Relaxed structures: MnAl5

In MnAl5, one Al atom in 30 (site 4 of 4) was replaced by Sn or Pb. All runs used one cell of 36 atoms, in which the atoms and the lattice relaxed.

MnAl5 (P21/m), relaxed in HSE06:
{"group": "P2_1/m", "cell": {"a": 3.167, "b": 8.343, "c": 6.927, "beta": 90.07}, "sites": [["Al", "2a", 0, 0, 0], ["Al", "2e", 0.0011, 0.25, 0.5493], ["Al", "2e", 0.4999, 0.25, 0.9037], ["Al", "4f", 0.4996, 0.5502, 0.6844], ["Mn", "2e", 0.0002, 0.25, 0.1852]]}

Sn substituting for Al (site 4 of 4) in MnAl5 (P21/m), 1 in 30, relaxed in r2SCAN:
36
Lattice="0.0315 -3.1771 -6.9688 -8.3495 -0.0006 0.0386 0.0322 6.3503 -6.967" pbc="T T T"
Mn -6.188 3.155 -12.629
Al -7.884 1.542 -11.712
Al -4.489 1.561 -11.735
Al -2.164 3.085 -10.768
Al -6.197 0.003 -10.088
Al -6.093 3.074 -10.079
Al -0.357 1.598 -9.189
Al -3.734 4.754 -9.159
Al -3.764 1.55 -9.138
Al -0.441 4.742 -9.106
Mn -2.054 0.006 -8.239
Mn -2.071 3.154 -8.241
Al -6.245 4.745 -7.687
Al -6.232 -1.573 -7.639
Al -6.22 1.586 -7.639
Al -8.305 0.054 -6.964
Al -4.148 3.179 -6.969
Al -8.3 6.317 -6.973
Al -4.159 6.329 -6.967
Al -4.131 0.015 -6.919
Al -8.308 3.153 -6.943
Al -2.074 -1.595 -6.298
Al -2.044 4.759 -6.265
Al -2.046 1.595 -6.241
Mn -6.216 3.174 -5.665
Mn -6.213 0.017 -5.645
Al -4.52 -1.605 -4.754
Al -4.521 1.627 -4.754
Al -7.91 1.629 -4.721
Sn -8.008 -1.587 -4.648
Al -2.184 0.089 -3.791
Al -2.061 3.179 -3.805
Al -6.101 0.089 -3.096
Al -3.789 1.63 -2.157
Al -0.394 1.596 -2.19
Mn -2.102 0.01 -1.279

Sn substituting for Al (site 4 of 4) in MnAl5 (P21/m), 1 in 30, relaxed in PBEsol:
36
Lattice="0.026 -3.2027 -6.9487 -8.3292 -0.0006 0.032 0.0267 6.4038 -6.948" pbc="T T T"
Mn -6.183 3.184 -12.597
Al -7.872 1.567 -11.686
Al -4.496 1.579 -11.702
Al -2.155 3.127 -10.746
Al -6.2 0.003 -10.058
Al -6.098 3.121 -10.048
Al -0.364 1.619 -9.163
Al -3.754 1.571 -9.115
Al -3.729 4.793 -9.131
Al -0.437 4.782 -9.076
Mn -2.053 0.007 -8.224
Mn -2.069 3.183 -8.219
Al -6.234 4.784 -7.656
Al -6.219 -1.588 -7.621
Al -6.21 1.605 -7.619
Al -8.287 0.049 -6.961
Al -8.285 6.376 -6.96
Al -4.128 0.017 -6.91
Al -8.296 3.179 -6.922
Al -4.139 3.205 -6.944
Al -4.152 6.383 -6.949
Al -2.075 -1.604 -6.291
Al -2.046 1.602 -6.231
Al -2.044 4.802 -6.25
Mn -6.204 0.017 -5.635
Mn -6.209 3.201 -5.648
Al -4.518 -1.613 -4.746
Al -7.894 1.631 -4.717
Al -4.522 1.633 -4.743
Sn -7.993 -1.598 -4.65
Al -2.172 0.072 -3.79
Al -2.059 3.204 -3.803
Al -6.107 0.072 -3.086
Al -3.775 1.637 -2.156
Al -0.395 1.601 -2.189
Mn -2.095 0.009 -1.278

Sn substituting for Al (site 4 of 4) in MnAl5 (P21/m), 1 in 30, relaxed in HSE06:
36
Lattice="0.0278 -3.2024 -6.9475 -8.3574 -0.0005 0.0339 0.0283 6.3922 -6.9417" pbc="T T T"
Mn -6.192 3.176 -12.58
Al -7.869 1.562 -11.683
Al -4.531 1.576 -11.694
Al -2.177 3.114 -10.738
Al -6.222 -0.003 -10.049
Al -6.11 3.117 -10.035
Al -0.385 1.616 -9.151
Al -3.752 1.563 -9.105
Al -3.722 4.784 -9.124
Al -0.461 4.772 -9.071
Mn -2.064 0.001 -8.232
Mn -2.081 3.179 -8.219
Al -6.243 -1.592 -7.586
Al -6.232 1.6 -7.569
Al -6.258 4.776 -7.612
Al -8.31 0.04 -6.96
Al -8.308 6.366 -6.958
Al -4.139 0.008 -6.901
Al -8.321 3.176 -6.916
Al -4.151 3.197 -6.936
Al -4.165 6.376 -6.942
Al -2.069 -1.607 -6.33
Al -2.043 1.593 -6.264
Al -2.043 4.797 -6.278
Mn -6.216 0.01 -5.624
Mn -6.221 3.194 -5.632
Sn -8.015 -1.601 -4.65
Al -4.544 -1.618 -4.743
Al -7.892 1.623 -4.72
Al -4.56 1.625 -4.739
Al -2.19 0.08 -3.791
Al -2.059 3.202 -3.802
Al -6.118 0.058 -3.08
Al -3.772 1.637 -2.154
Al -0.416 1.599 -2.184
Mn -2.109 0.007 -1.288

Sn substituting for Al (site 4 of 4) in MnAl5 (P21/m), 1 in 30, relaxed in HISS:
36
Lattice="0.0271 -3.1858 -6.9221 -8.342 -0.0005 0.0331 0.0277 6.3537 -6.9139" pbc="T T T"
Mn -6.18 3.153 -12.526
Al -4.534 1.566 -11.652
Al -7.845 1.548 -11.648
Al -2.182 3.087 -10.704
Al -6.213 -0.004 -10
Al -6.104 3.097 -9.989
Al -3.743 1.547 -9.064
Al -0.392 1.604 -9.111
Al -3.707 4.754 -9.087
Al -0.473 4.742 -9.041
Mn -2.061 -0.001 -8.207
Mn -2.082 3.158 -8.195
Al -6.246 4.749 -7.565
Al -6.231 -1.583 -7.535
Al -6.22 1.585 -7.514
Al -8.293 0.035 -6.932
Al -4.128 0.004 -6.867
Al -8.302 3.158 -6.896
Al -4.144 3.175 -6.91
Al -4.157 6.342 -6.914
Al -2.06 -1.6 -6.328
Al -2.033 1.583 -6.26
Al -2.036 4.768 -6.28
Mn -6.202 0.008 -5.591
Mn -6.205 3.175 -5.607
Al -4.544 -1.614 -4.727
Al -7.866 1.615 -4.709
Al -4.564 1.614 -4.72
Sn -7.998 -1.597 -4.639
Al -2.191 0.086 -3.785
Al -2.053 3.184 -3.794
Al -6.11 0.052 -3.058
Al -0.421 1.592 -2.17
Al -3.761 1.633 -2.139
Mn -2.106 0.009 -1.295
Al -8.318 -0.026 -0.022

Pb substituting for Al (site 4 of 4) in MnAl5 (P21/m), 1 in 30, relaxed in r2SCAN:
36
Lattice="0.05 -3.1934 -6.9718 -8.3693 -0.0011 0.0613 0.0513 6.3859 -6.9714" pbc="T T T"
Mn -6.152 3.16 -12.625
Al -7.858 1.541 -11.705
Al -4.457 1.553 -11.744
Al -2.188 3.079 -10.766
Al -6.179 0.006 -10.079
Al -6.014 3.06 -10.07
Al -0.342 1.608 -9.199
Al -3.719 4.777 -9.158
Al -3.751 1.539 -9.133
Al -0.464 4.763 -9.059
Mn -2.037 0.009 -8.236
Mn -2.068 3.162 -8.241
Al -6.256 4.764 -7.681
Al -6.228 -1.575 -7.618
Al -6.218 1.596 -7.627
Al -8.302 0.064 -6.95
Al -4.146 3.195 -6.976
Al -8.297 6.357 -6.958
Al -4.159 6.354 -6.971
Al -4.118 0.029 -6.902
Al -8.311 3.157 -6.921
Al -2.082 -1.604 -6.314
Al -2.026 4.783 -6.273
Al -2.028 1.607 -6.237
Mn -6.21 3.191 -5.656
Mn -6.194 0.033 -5.636
Al -4.513 -1.616 -4.758
Al -4.508 1.66 -4.752
Al -7.9 1.648 -4.7
Pb -8.034 -1.592 -4.568
Al -2.229 0.112 -3.781
Al -2.046 3.197 -3.806
Al -6.033 0.121 -3.079
Al -0.398 1.608 -2.189
Al -3.795 1.661 -2.139
Mn -2.116 0.016 -1.274

Pb substituting for Al (site 4 of 4) in MnAl5 (P21/m), 1 in 30, relaxed in PBEsol:
36
Lattice="0.0416 -3.2162 -6.9545 -8.3468 -0.0013 0.0514 0.0431 6.4335 -6.955" pbc="T T T"
Mn -6.152 3.185 -12.601
Al -7.851 1.568 -11.686
Al -4.468 1.573 -11.714
Al -2.178 3.128 -10.747
Al -6.188 0.006 -10.056
Al -6.034 3.109 -10.045
Al -0.351 1.632 -9.178
Al -3.744 1.564 -9.115
Al -3.718 4.811 -9.133
Al -0.455 4.797 -9.033
Mn -2.039 0.011 -8.228
Mn -2.067 3.188 -8.221
Al -6.243 4.796 -7.654
Al -6.215 -1.59 -7.606
Al -6.207 1.617 -7.612
Al -8.282 0.06 -6.96
Al -4.152 6.401 -6.957
Al -4.118 0.031 -6.903
Al -8.301 3.18 -6.902
Al -4.135 3.218 -6.949
Al -2.084 -1.61 -6.313
Al -2.028 4.824 -6.258
Al -2.03 1.609 -6.23
Mn -6.187 0.033 -5.633
Mn -6.203 3.214 -5.64
Al -4.513 -1.623 -4.753
Al -7.887 1.644 -4.701
Al -4.51 1.659 -4.743
Pb -8.021 -1.6 -4.582
Al -2.213 0.089 -3.782
Al -2.046 3.221 -3.806
Al -6.05 0.099 -3.071
Al -0.399 1.609 -2.192
Al -3.779 1.662 -2.142
Mn -2.107 0.013 -1.275
Al -8.323 -0.023 0.002

Pb substituting for Al (site 4 of 4) in MnAl5 (P21/m), 1 in 30, relaxed in HSE06:
36
Lattice="0.0439 -3.2121 -6.9546 -8.3765 -0.0009 0.0538 0.045 6.4187 -6.9522" pbc="T T T"
Mn -6.159 3.18 -12.589
Al -7.846 1.565 -11.687
Al -4.504 1.575 -11.709
Al -2.198 3.11 -10.743
Al -6.207 0.004 -10.051
Al -6.046 3.111 -10.034
Al -0.371 1.628 -9.167
Al -3.745 1.556 -9.11
Al -3.711 4.8 -9.132
Al -0.477 4.787 -9.032
Mn -2.053 0.006 -8.237
Mn -2.082 3.187 -8.224
Al -6.244 -1.591 -7.575
Al -6.233 1.61 -7.565
Al -6.272 4.788 -7.61
Al -8.309 0.051 -6.957
Al -4.167 6.395 -6.953
Al -4.13 0.022 -6.894
Al -8.326 3.177 -6.9
Al -4.148 3.209 -6.945
Al -2.078 -1.61 -6.354
Al -2.025 1.602 -6.262
Al -2.026 4.816 -6.289
Mn -6.197 0.025 -5.623
Mn -6.212 3.206 -5.629
Al -4.534 -1.625 -4.751
Al -7.883 1.637 -4.706
Al -4.549 1.649 -4.739
Pb -8.048 -1.601 -4.581
Al -2.231 0.097 -3.784
Al -2.04 3.214 -3.807
Al -6.056 0.08 -3.066
Al -0.421 1.605 -2.186
Al -3.779 1.661 -2.143
Mn -2.124 0.01 -1.286
Al -8.351 -0.021 0

Pb substituting for Al (site 4 of 4) in MnAl5 (P21/m), 1 in 30, relaxed in HISS:
36
Lattice="0.0429 -3.1976 -6.9312 -8.3593 -0.0005 0.0522 0.0435 6.3805 -6.9244" pbc="T T T"
Mn -6.144 3.158 -12.538
Al -7.816 1.548 -11.657
Al -4.508 1.563 -11.667
Al -2.204 3.077 -10.713
Al -6.195 0 -10.006
Al -6.04 3.092 -9.988
Al -3.741 1.538 -9.073
Al -0.381 1.614 -9.126
Al -3.694 4.771 -9.101
Al -0.49 4.757 -9.003
Mn -2.054 0.004 -8.212
Mn -2.088 3.167 -8.199
Al -6.263 4.761 -7.563
Al -6.234 -1.585 -7.529
Al -6.222 1.595 -7.515
Al -8.292 0.045 -6.928
Al -4.121 0.014 -6.862
Al -8.306 3.16 -6.881
Al -4.143 3.185 -6.921
Al -4.161 6.363 -6.927
Al -2.07 -1.606 -6.353
Al -2.014 1.59 -6.257
Al -2.018 4.789 -6.291
Mn -6.181 0.021 -5.592
Mn -6.192 3.185 -5.606
Al -4.525 -1.624 -4.736
Al -7.852 1.629 -4.697
Al -4.552 1.637 -4.718
Pb -8.033 -1.598 -4.572
Al -2.228 0.112 -3.778
Al -2.033 3.2 -3.797
Al -6.042 0.066 -3.043
Al -0.427 1.602 -2.17
Al -3.77 1.659 -2.13
Mn -2.125 0.011 -1.294
Al -8.333 -0.021 -0.005
